Relaxed structures: Ca3Ag2Ge4

In Ca3Ag2Ge4, one Ge atom in 12 (3-fold site) was replaced by Ga or Sb. All runs used one cell of 27 atoms, in which the atoms and the lattice relaxed.

Ca3Ag2Ge4 (C2/m), relaxed in r2SCAN (doubtful: the k-mesh, or the interpolation on it, may be too coarse):
{"group": "C2/m", "cell": {"a": 11.202, "b": 4.304, "c": 8.588, "beta": 105.62}, "sites": [["Ag", "4i", 0.188, 0.5, 0.3591], ["Ca", "2a", 0, 0, 0], ["Ca", "4i", 0.1237, 0.5, 0.6971], ["Ge", "4i", 0.0757, 0, 0.4154], ["Ge", "4i", 0.2095, 0.5, 0.0589]]}

Ca3Ag2Ge4 (C2/m), relaxed in HSE06:
{"group": "C2/m", "cell": {"a": 11.351, "b": 4.282, "c": 8.626, "beta": 105.57}, "sites": [["Ag", "4i", 0.19, 0.5, 0.3614], ["Ca", "2a", 0, 0, 0], ["Ca", "4i", 0.1225, 0.5, 0.6983], ["Ge", "4i", 0.0741, 0, 0.4155], ["Ge", "4i", 0.2091, 0.5, 0.0592]]}

Ga substituting for Ge (3-fold site) in Ca3Ag2Ge4 (C2/m), 1 in 12, relaxed in r2SCAN:
27
Lattice="-5.4654 -6.5873 0.0222 -5.4654 6.5873 0.0222 2.3726 0 -8.324" pbc="T T T"
Ca 2.329 0 -8.251
Ge -6.266 -2.134 -7.814
Ge -0.991 0 -7.844
Ge -6.266 2.134 -7.814
Ca -5.272 -4.377 -5.725
Ca -5.23 0 -5.726
Ca -5.272 4.377 -5.725
Ag -7.5 -2.184 -5.497
Ag -7.5 2.184 -5.497
Ag -2.002 0 -5.444
Ge -3.192 -2.201 -4.779
Ge -8.672 0 -4.75
Ge -3.192 2.201 -4.779
Ge -5.356 -2.194 -3.494
Ge 0.108 0 -3.495
Ge -5.356 2.194 -3.494
Ag -1.079 -2.192 -2.812
Ag -6.57 0 -2.839
Ag -1.079 2.192 -2.812
Ca -3.298 -4.361 -2.563
Ca -3.298 4.361 -2.563
Ca -3.334 0 -2.528
Ga -7.725 0 -0.548
Ge -2.191 -2.175 -0.434
Ge -2.191 2.175 -0.434
Ca -5.43 -2.296 0.014
Ca -5.43 2.296 0.014

Ga substituting for Ge (3-fold site) in Ca3Ag2Ge4 (C2/m), 1 in 12, relaxed in PBEsol:
27
Lattice="-5.3843 -6.5871 0.0429 -5.3843 6.5871 0.0429 2.3693 0 -8.2081" pbc="T T T"
Ca 2.332 0 -8.145
Ge -6.136 -2.139 -7.662
Ge -0.927 0 -7.703
Ge -6.136 2.139 -7.662
Ca -5.163 -4.382 -5.621
Ca -5.119 0 -5.632
Ca -5.163 4.382 -5.621
Ag -7.349 -2.184 -5.366
Ag -7.349 2.184 -5.366
Ag -1.939 0 -5.33
Ge -3.11 -2.203 -4.719
Ge -8.514 0 -4.674
Ge -3.11 2.203 -4.719
Ge -5.285 -2.197 -3.406
Ge 0.116 0 -3.402
Ge -5.285 2.197 -3.406
Ag -1.066 -2.191 -2.778
Ag -6.467 0 -2.796
Ag -1.066 2.191 -2.778
Ca -3.245 -4.364 -2.509
Ca -3.285 0 -2.475
Ca -3.245 4.364 -2.509
Ga -7.603 0 -0.517
Ge -2.183 -2.173 -0.434
Ge -2.183 2.173 -0.434
Ca -5.355 -2.301 0.035
Ca -5.355 2.301 0.035

Ga substituting for Ge (3-fold site) in Ca3Ag2Ge4 (C2/m), 1 in 12, relaxed in HSE06:
27
Lattice="-5.5127 -6.592 0.0171 -5.5127 6.592 0.0171 2.3852 0 -8.348" pbc="T T T"
Ca 2.34 0 -8.266
Ge -6.315 -2.139 -7.834
Ge -1.035 0 -7.848
Ge -6.315 2.139 -7.834
Ca -5.294 -4.384 -5.756
Ca -5.237 0 -5.766
Ca -5.294 4.384 -5.756
Ag -7.529 -2.183 -5.471
Ag -7.529 2.183 -5.471
Ag -1.987 0 -5.394
Ge -3.243 -2.204 -4.813
Ge -8.777 0 -4.8
Ge -3.243 2.204 -4.813
Ge -5.395 -2.198 -3.498
Ge 0.139 0 -3.471
Ge -5.395 2.198 -3.498
Ag -1.129 -2.187 -2.87
Ag -6.668 0 -2.931
Ag -1.129 2.187 -2.87
Ca -3.357 -4.355 -2.57
Ca -3.357 4.355 -2.57
Ca -3.409 0 -2.522
Ga -7.807 0 -0.601
Ge -2.207 -2.166 -0.446
Ge -2.207 2.166 -0.446
Ca -5.473 -2.324 0.017
Ca -5.473 2.324 0.017

Sb substituting for Ge (3-fold site) in Ca3Ag2Ge4 (C2/m), 1 in 12, relaxed in r2SCAN:
27
Lattice="-5.6297 -6.5225 -0.0548 -5.6297 6.5225 -0.0548 2.3286 0 -8.2549" pbc="T T T"
Ca -3.27 -2.235 -8.292
Ca -8.931 0 -8.328
Ca -3.27 2.235 -8.292
Ge -6.753 -2.264 -7.813
Ge -1.084 0 -7.785
Ge -6.753 2.264 -7.813
Ca -5.396 -4.349 -5.808
Ca -5.327 0 -5.81
Ca -5.396 4.349 -5.808
Ag -7.628 -2.164 -5.307
Ag -2.001 0 -5.282
Ag -7.628 2.164 -5.307
Ge -9.094 0 -4.998
Ge -3.407 -2.181 -4.897
Ge -3.407 2.181 -4.897
Ge -5.499 -2.175 -3.45
Ge 0.118 0 -3.404
Ge -5.499 2.175 -3.45
Ag -6.942 0 -3.309
Ag -1.299 -2.176 -3.009
Ag -1.299 2.176 -3.009
Ca -3.574 -4.316 -2.552
Ca -3.574 4.316 -2.552
Ca -3.542 0 -2.538
Sb -7.815 0 -0.638
Ge -2.216 -2.141 -0.505
Ge -2.216 2.141 -0.505

Sb substituting for Ge (3-fold site) in Ca3Ag2Ge4 (C2/m), 1 in 12, relaxed in PBEsol:
27
Lattice="-5.5144 -6.5347 -0.0523 -5.5144 6.5347 -0.0523 2.2837 0 -8.1628" pbc="T T T"
Ca -3.205 -2.246 -8.191
Ca -8.738 0 -8.238
Ca -3.205 2.246 -8.191
Ge -6.6 -2.268 -7.719
Ge -1.062 0 -7.682
Ge -6.6 2.268 -7.719
Ca -5.209 0 -5.753
Ca -5.283 -4.356 -5.744
Ca -5.283 4.356 -5.744
Ag -7.471 -2.164 -5.253
Ag -7.471 2.164 -5.253
Ag -1.955 0 -5.211
Ge -8.892 0 -4.965
Ge -3.31 -2.186 -4.852
Ge -3.31 2.186 -4.852
Ge -5.412 -2.183 -3.393
Ge -5.412 2.183 -3.393
Ag -6.797 0 -3.266
Ge 0.095 0 -3.345
Ag -1.274 -2.177 -2.975
Ag -1.274 2.177 -2.975
Ca -3.497 -4.327 -2.518
Ca -3.482 0 -2.5
Ca -3.497 4.327 -2.518
Sb -7.645 0 -0.641
Ge -2.177 -2.142 -0.508
Ge -2.177 2.142 -0.508

Sb substituting for Ge (3-fold site) in Ca3Ag2Ge4 (C2/m), 1 in 12, relaxed in HSE06:
27
Lattice="-5.7148 -6.4725 -0.0768 -5.7148 6.4725 -0.0768 2.3319 0 -8.2923" pbc="T T T"
Ca -3.353 -2.214 -8.357
Ca -9.103 0 -8.423
Ca -3.353 2.214 -8.357
Ge -6.892 -2.241 -7.874
Ge -6.892 2.241 -7.874
Ge -1.124 0 -7.82
Ca -5.473 -4.319 -5.88
Ca -5.427 0 -5.866
Ca -5.473 4.319 -5.88
Ag -7.737 -2.158 -5.337
Ag -2.027 0 -5.289
Ag -7.737 2.158 -5.337
Ge -9.252 0 -5.058
Ge -3.508 -2.162 -4.951
Ge -3.508 2.162 -4.951
Ge -5.577 -2.158 -3.482
Ge -5.577 2.158 -3.482
Ge 0.144 0 -3.415
Ag -7.079 0 -3.349
Ag -1.354 -2.151 -3.067
Ag -1.354 2.151 -3.067
Ca -3.651 -4.277 -2.568
Ca -3.629 0 -2.552
Ca -3.651 4.277 -2.568
Sb -7.941 0 -0.665
Ge -2.253 -2.126 -0.533
Ge -2.253 2.126 -0.533
